Relaxed structures: Ge5Si9C2

One point defect at a time was put into Ge5Si9C2: C vacancy (next to 4 Si); Si vacancy (site 8 of 9); Si-on-Ge antisite (next to 2 Ge and 2 Si). The perfect cell has 32 atoms. Its lattice was held, and the atoms relaxed.

Ge5Si9C2 (Pm), relaxed in r2SCAN:
{"group": "Pm", "cell": {"a": 6.432, "b": 3.719, "c": 12.311, "beta": 99.64}, "sites": [["C", "1b", 0.3848, 0.5, 0.6135], ["C", "1b", 0.6066, 0.5, 0.3872], ["Ge", "1a", 0.1332, 0, 0.3834], ["Ge", "1a", 0.3751, 0, 0.1336], ["Ge", "1a", 0.6138, 0, 0.8613], ["Ge", "1a", 0.7755, 0, 0.4319], ["Ge", "1b", 0.5639, 0.5, 0.2204], ["Si", "1a", 0.0548, 0, 0.191], ["Si", "1a", 0.3137, 0, 0.9406], ["Si", "1a", 0.5328, 0, 0.6671], ["Si", "1a", 0.8831, 0, 0.6231], ["Si", "1b", 0.1084, 0.5, 0.6696], ["Si", "1b", 0.1322, 0.5, 0.8664], ["Si", "1b", 0.3481, 0.5, 0.4522], ["Si", "1b", 0.8112, 0.5, 0.9308], ["Si", "1b", 0.8629, 0.5, 0.1279]]}

Ge5Si9C2 (Pm), relaxed in PBEsol:
{"group": "Pm", "cell": {"a": 6.427, "b": 3.699, "c": 12.291, "beta": 99.65}, "sites": [["C", "1b", 0.3872, 0.5, 0.6134], ["C", "1b", 0.6071, 0.5, 0.3882], ["Ge", "1a", 0.1318, 0, 0.3847], ["Ge", "1a", 0.3758, 0, 0.1337], ["Ge", "1a", 0.6119, 0, 0.8602], ["Ge", "1a", 0.7726, 0, 0.4321], ["Ge", "1b", 0.5648, 0.5, 0.2219], ["Si", "1a", 0.0547, 0, 0.1917], ["Si", "1a", 0.3126, 0, 0.9408], ["Si", "1a", 0.5313, 0, 0.6658], ["Si", "1a", 0.8843, 0, 0.624], ["Si", "1b", 0.1119, 0.5, 0.6687], ["Si", "1b", 0.1314, 0.5, 0.865], ["Si", "1b", 0.3492, 0.5, 0.4525], ["Si", "1b", 0.8109, 0.5, 0.9302], ["Si", "1b", 0.8623, 0.5, 0.1272]]}

A neutral C vacancy (next to 4 Si) in Ge5Si9C2 (Pm), 32-atom cell, relaxed in r2SCAN:
31
Lattice="0 -7.4389 0 6.4321 -3.7194 0.0219 -2.1028 3.7194 12.1299" pbc="T T T"
Si 4.318 -7.438 0.747
Si 4.318 -3.721 0.747
Si 1.191 -1.86 0.798
Si 1.107 -5.579 0.942
Si 5.421 -5.579 1.548
Si 5.315 -9.299 1.676
Ge 2.247 -7.436 1.805
Ge 2.247 -3.723 1.805
Si 5.165 -5.579 3.879
Si 5.091 -9.299 4.066
Si 2.38 -7.559 4.222
Si 2.38 -3.599 4.222
Si 0.002 -3.675 4.544
Si 0.002 -0.045 4.544
C 3.179 -1.86 4.791
Si 2.784 -5.579 6.275
Si 3.025 -1.86 6.739
Ge 0.165 -3.689 6.874
Ge 0.165 -0.031 6.874
C 1.119 -5.579 7.358
Ge 4.201 -7.328 7.467
Ge 4.201 -3.83 7.467
C 1.198 -1.86 7.468
Ge 1.151 -5.579 9.384
Ge 1.149 -1.86 9.497
Si 4.363 -7.402 9.826
Si 4.363 -3.757 9.826
Ge 2.17 -3.744 10.525
Ge 2.17 0.025 10.525
Si -0.952 1.86 10.516
Si -0.958 -1.86 10.664

A neutral C vacancy (next to 4 Si) in Ge5Si9C2 (Pm), 32-atom cell, relaxed in PBEsol:
31
Lattice="0 -7.3986 0 6.4265 -3.6993 0.0218 -2.1012 3.6993 12.1102" pbc="T T T"
Si 4.307 -7.395 0.742
Si 4.307 -3.703 0.742
Si 1.198 -1.85 0.817
Si 1.092 -5.549 0.965
Si 5.417 -5.549 1.564
Si 5.294 -9.248 1.697
Ge 2.251 -7.389 1.838
Ge 2.251 -3.709 1.838
Si 5.05 -5.549 3.896
Si 5.067 -9.248 4.083
Si 2.387 -7.499 4.256
Si 2.387 -3.599 4.256
Si -0.017 -3.635 4.507
Si -0.017 -0.064 4.507
C 3.17 -1.85 4.8
Si 2.755 -5.549 6.167
Si 3.026 -1.85 6.741
Ge 0.183 -3.662 6.847
Ge 0.183 -0.037 6.847
C 1.118 -5.549 7.301
Ge 4.209 -7.255 7.445
Ge 4.209 -3.842 7.445
C 1.201 -1.85 7.444
Ge 1.162 -5.549 9.319
Ge 1.155 -1.85 9.464
Si 4.379 -7.358 9.81
Si 4.379 -3.74 9.81
Ge 2.178 -3.731 10.5
Ge 2.178 0.032 10.5
Si -0.923 1.85 10.507
Si -0.934 -1.85 10.672

A neutral Si vacancy (site 8 of 9) in Ge5Si9C2 (Pm), 32-atom cell, relaxed in r2SCAN:
31
Lattice="0 -7.4389 0 6.4321 -3.7194 0.0219 -2.1028 3.7194 12.1299" pbc="T T T"
Si 4.202 -3.719 0.699
Si 0.939 -5.572 0.866
Si 0.939 -1.867 0.866
Si 3.921 -7.439 0.969
Si 5.154 -9.268 1.619
Si 5.154 -5.61 1.619
Ge 2.118 -3.719 1.695
Ge 1.732 -7.439 2.091
Si 5.072 -9.369 4.002
Si 5.072 -5.509 4.002
Si 2.414 -3.719 4.056
Si 0.206 0 4.241
Si -0.02 -3.719 4.509
C 3.382 -5.172 4.794
C 3.382 -2.267 4.794
Si 3.122 -5.508 6.603
Si 3.122 -1.931 6.603
Ge 0.438 0 6.691
Ge 0.299 -3.719 6.826
Ge 4.327 -7.439 7.44
C 1.321 -5.532 7.389
C 1.321 -1.907 7.389
Ge 4.449 -3.719 7.562
Ge 1.165 -5.563 9.427
Ge 1.165 -1.876 9.427
Si 4.361 -7.439 9.789
Si 4.362 -3.719 9.943
Ge 2.175 0 10.488
Si -0.958 -1.888 10.606
Si -0.958 1.888 10.606
Ge 2.113 -3.719 10.653

A neutral Si vacancy (site 8 of 9) in Ge5Si9C2 (Pm), 32-atom cell, relaxed in PBEsol:
31
Lattice="0 -7.3986 0 6.4265 -3.6993 0.0218 -2.1012 3.6993 12.1102" pbc="T T T"
Si 4.211 -3.699 0.691
Si 0.946 -5.55 0.869
Si 0.946 -1.849 0.869
Si 3.886 -7.399 0.986
Si 5.155 -9.212 1.62
Si 5.155 -5.585 1.62
Ge 2.127 -3.699 1.692
Ge 1.721 -7.399 2.146
Si 5.05 -9.318 4
Si 5.05 -5.479 4
Si 2.413 -3.699 4.048
Si 0.197 0 4.239
Si -0.024 -3.699 4.47
C 3.359 -5.163 4.779
C 3.359 -2.236 4.779
Si 3.108 -5.482 6.585
Si 3.108 -1.917 6.585
Ge 0.442 0 6.681
Ge 0.312 -3.699 6.796
Ge 4.333 -7.399 7.417
C 1.315 -5.501 7.366
C 1.315 -1.897 7.366
Ge 4.447 -3.699 7.553
Ge 1.171 -5.53 9.392
Ge 1.171 -1.868 9.392
Si 4.373 -7.399 9.764
Si 4.356 -3.699 9.942
Ge 2.185 0 10.464
Si -0.937 -1.88 10.597
Si -0.937 1.88 10.597
Ge 2.104 -3.699 10.659

A neutral Si-on-Ge antisite (next to 2 Ge and 2 Si) in Ge5Si9C2 (Pm), 32-atom cell, relaxed in r2SCAN:
32
Lattice="0 -7.4389 0 6.4321 -3.7194 0.0219 -2.1028 3.7194 12.1299" pbc="T T T"
Si 4.295 -7.439 0.737
Si 4.289 -3.719 0.693
Si 1.07 -5.579 0.844
Si 1.07 -1.86 0.844
Si 5.3 -9.307 1.631
Si 5.3 -5.571 1.631
Ge 2.196 -7.439 1.689
Ge 2.2 -3.719 1.683
Si 5.038 -9.301 4.023
Si 2.303 -7.439 4.046
Si 5.038 -5.576 4.023
Si 2.306 -3.719 4.043
Si -0.042 -3.719 4.573
Si -0.042 0 4.576
C 3.144 -5.578 4.703
C 3.144 -1.861 4.703
Si 3.042 -5.579 6.662
Si 3.042 -1.86 6.662
Ge 0.25 -3.719 6.901
Ge 0.25 0 6.898
C 1.243 -5.581 7.449
C 1.243 -1.857 7.449
Ge 4.278 -7.439 7.505
Ge 4.28 -3.719 7.504
Ge 1.177 -5.601 9.481
Ge 1.177 -1.838 9.481
Si 4.36 -7.439 9.848
Si 4.371 -3.719 9.842
Ge 2.188 -3.719 10.525
Si 2.201 0 10.505
Si -0.954 -1.858 10.583
Si -0.954 1.858 10.583

A neutral Si-on-Ge antisite (next to 2 Ge and 2 Si) in Ge5Si9C2 (Pm), 32-atom cell, relaxed in PBEsol:
32
Lattice="0 -7.3986 0 6.4265 -3.6993 0.0218 -2.1012 3.6993 12.1102" pbc="T T T"
Si 4.295 -7.399 0.734
Si 4.285 -3.699 0.683
Si 1.065 -5.55 0.851
Si 1.065 -1.849 0.851
Si 5.291 -9.259 1.644
Si 5.291 -5.538 1.644
Ge 2.201 -7.399 1.704
Ge 2.204 -3.699 1.696
Si 5.01 -9.252 4.027
Si 5.01 -5.545 4.027
Si 2.31 -7.399 4.059
Si 2.313 -3.699 4.054
Si -0.047 -3.699 4.552
Si -0.046 0 4.559
C 3.127 -5.548 4.697
C 3.127 -1.851 4.697
Si 3.032 -5.549 6.647
Si 3.032 -1.85 6.647
Ge 0.268 -3.699 6.886
Ge 0.268 0 6.885
C 1.24 -5.55 7.424
C 1.24 -1.848 7.424
Ge 4.285 -7.399 7.479
Ge 4.287 -3.699 7.478
Ge 1.177 -5.571 9.444
Ge 1.177 -1.828 9.444
Si 4.361 -7.399 9.824
Si 4.375 -3.699 9.819
Ge 2.186 -3.699 10.508
Si 2.198 0 10.483
Si -0.945 -1.849 10.577
Si -0.945 1.849 10.577
